Computed properties of SnPt2SSe5 (P3m1)

SnPt2SSe5 was modelled from VPt2SSe5 (P3m1; itself made from PtSe2 by substitution) by replacing V by Sn.

We optimised the atoms and lattice with plane-wave rev-vdW-DF2 in VASP, keeping the symmetry. We then ran the hybrid HSE06+D3(BJ) (VASP) on the result. For comparison we relaxed it with r2SCAN+D3(BJ) (GPAW).

Computing times, on virtual CPUs of a shared AMD EPYC server
Method | k-points | One run
rev-vdW-DF2 (VASP) | 10×10×2 | not given
mBEEF (VASP) | 10×10×2 | not given
r2SCAN+D3(BJ) (GPAW) | 10×10×2 | 7 min on 8 CPUs
HSE12 (VASP) | 6×6×1 | not given
HSE06+D3(BJ) (VASP) | 10×10×2 | not given
One run is the wall time to compute the 9-atom cell from scratch, at fixed geometry with those k-points, plus any analysis of its bands, orbitals and charges, which differs between methods. HSE06+D3(BJ) (VASP) takes its exact exchange from every second k-point along each axis.

The formation energy's elemental references include the S8 molecule. HSE06+D3(BJ) tends to make a metal's bands too wide and its moments too large, so a GGA is often nearer to measurement. The density of states is a broadened average over interpolated bands, and can be 20% or more from the value at the Fermi level itself.

The crystal is trigonal (P3m1). Its primitive cell in POSCAR format:
SnPt2SSe5
1.0
3.7817 0 0
-1.8909 3.2751 0
0 0 16.0016
S Sn Se Pt
1 1 5 2
Direct
0 0 0.5666
0.3333 0.6667 0.6587
0 0 0.2442
0.6667 0.3333 0.094
0.6667 0.3333 0.4055
0 0 0.9325
0.6667 0.3333 0.7604
0.3333 0.6667 0.0139
0.3333 0.6667 0.3243

Property | rev-vdW-DF2 | HSE06+D3(BJ) | r2SCAN+D3(BJ)
Formation energy (eV/atom) | −0.387 | n/a | −0.460
Volume per atom (Å³) | 22.02 | n/a | 22.28
Density of states at E_F (states/eV per atom) | 0.16 | 0.07 | 0.09

It has no band gap in rev-vdW-DF2. It has none in HSE06+D3(BJ) either.